Crystal record: NaIrF6 (R-3m)

This crystal was built from KIrF6 (R-3) by replacing K by Na.

We optimised the atoms and lattice with plane-wave r2SCAN in our DFT code, keeping the symmetry. We then ran PBEsol+SOC (VASP) on the result. For comparison we relaxed it with the hybrid HSE06 (our DFT code) and PBEsol (our DFT code).

Computing times, on virtual CPUs of a shared AMD EPYC server
Method | k-points | One run
r2SCAN (our DFT code) | 8×8×8 | 54 s on 1 CPU
PBEsol (our DFT code) | 8×8×8 | 51 s on 1 CPU
PBEsol+SOC (VASP) | 8×8×8 | not given
LAK (VASP) | 8×8×8 | not given
mTASK (VASP) | 8×8×8 | not given
HSE06 (our DFT code) | 3×3×3 | 44 s on 1 CPU
One run is the wall time to compute the 8-atom cell from scratch, at fixed geometry with those k-points, plus any analysis of its bands, orbitals and charges, which differs between methods. Semilocal runs correct the energies, forces and stresses of HSE06 (our DFT code) for a coarse k-mesh, and a single run's time leaves them out.

A machine-learned potential finds that this structure, once disturbed, distorts and gains at least 50 meV per atom. The HSE06 k-mesh is coarse, which can put its gap about 0.05 eV off. The density of states is a broadened average over interpolated bands, and can be 20% or more from the value at the Fermi level itself. Bulk NaIrF6 was computed with parallel spins. At its relaxed geometry under PBEsol, the lower of two antiparallel starts ends within 15 meV per magnetic atom, so the true order is left open.

Trigonal, R-3m (No. 166, hexagonal axes), with a = 7.272 Å, c = 7.008 Å
F 18h (0.2121, 0.4242, 0.008)
Na 3a (0, 0, 0)
Ir 3b (0, 0, 1/2)

At 0 K, r2SCAN finds it unstable, with imaginary vibration at the zone centre (down to 161i cm⁻¹).

Property | r2SCAN | HSE06 | PBEsol | PBEsol+SOC
Band gap (eV) | 0.28 | 1.81 | 0.00 | 0.35
Formation energy (eV/atom) | −2.031 | −1.918 | −1.836 | n/a
Spin moment per atom (μB) | 0.25 | 0.25 | 0.25 | 0.11
Volume per atom (Å³) | 13.37 | 14.24 | 13.77 | n/a
Density of states at E_F (states/eV per atom) | n/a | n/a | 0.84 | n/a
Highest phonon at Γ (cm⁻¹) | 670 | n/a | 654 | n/a

The r2SCAN gap is so narrow that the bands may be crossed or inverted.

A sample of this composition has been made, with a cell that fits R-3 (quoted by Mazej et al., 2007).